Monoclinic LaZrTe3 from first principles

The starting structure is a calculated one from the Alexandria database (agm005768732).

How was it computed?
Our DFT code relaxed the cell in r2SCAN, with our DFT code's soft PAW datasets, plane waves to 500 eV, Gaussian smearing of 0.1 eV. That geometry also served for the hybrid HSE06 (our DFT code). A copy was also relaxed with PBEsol (our DFT code) and the machine-learned potential PET-MAD-S 1.6.

Computing times, on virtual CPUs of a shared AMD EPYC server
Method | k-points | One run
r2SCAN (our DFT code) | 8×8×8 | 1.8 min on 4 CPUs
r2SCAN (VASP) | 8×8×8 | not given
PBEsol (our DFT code) | 8×8×8 | 1.9 min on 2 CPUs
r2SCAN+SOC (our DFT code) | 8×8×8 | 80 s on 12 CPUs
HSE06 (our DFT code) | 8×8×8 | 88 s on 16 CPUs
HSE12s (our DFT code) | 8×8×8 | 1.7 min on 16 CPUs
PET-MAD-S 1.6 | n/a | under 1 s on 1 CPU
One run is the wall time to compute the 10-atom cell from scratch, at fixed geometry with those k-points, plus any analysis of its bands, orbitals and charges, which differs between methods.

HSE06 tends to make a metal's bands too wide and its moments too large, so a GGA is often nearer to measurement. The density of states is a broadened average over interpolated bands, and can be 20% or more from the value at the Fermi level itself.

Where are the atoms?
data_LaZrTe3
_symmetry_space_group_name_H-M 'C2/m'
_symmetry_Int_Tables_number 12
_cell_length_a 15.812
_cell_length_b 4.188
_cell_length_c 11.69
_cell_angle_alpha 90
_cell_angle_beta 125.1
_cell_angle_gamma 90
loop_
_atom_site_label
_atom_site_fract_x
_atom_site_fract_y
_atom_site_fract_z
Zr1 0.7499 0 0.1278
Te1 0.8943 0 0.0504
Te2 0.6703 0 0.3017
Te3 0.39 0 0.3337
La1 0.0867 0 0.4174

What is known of its stability?
At 0 K, PBEsol finds no imaginary vibration at the zone centre.

What does the calculation predict?
Property | r2SCAN | HSE06 | PBEsol | PET-MAD-S 1.6
Formation energy (eV/atom) | −1.409 | n/a | −1.215 | −1.443
Volume per atom (Å³) | 31.66 | n/a | 29.68 | 31.76
Bulk modulus (GPa) | n/a | n/a | 50 | 48
Density of states at E_F (states/eV per atom) | 0.63 | 0.51 | 0.61 | n/a
Shear modulus (GPa) | n/a | n/a | 32 | 28
Debye temperature from elasticity (K) | n/a | n/a | 230 | 220

It has no band gap in r2SCAN, and the states at the Fermi level are mainly Zr d. It has none in HSE06 or HSE12s either.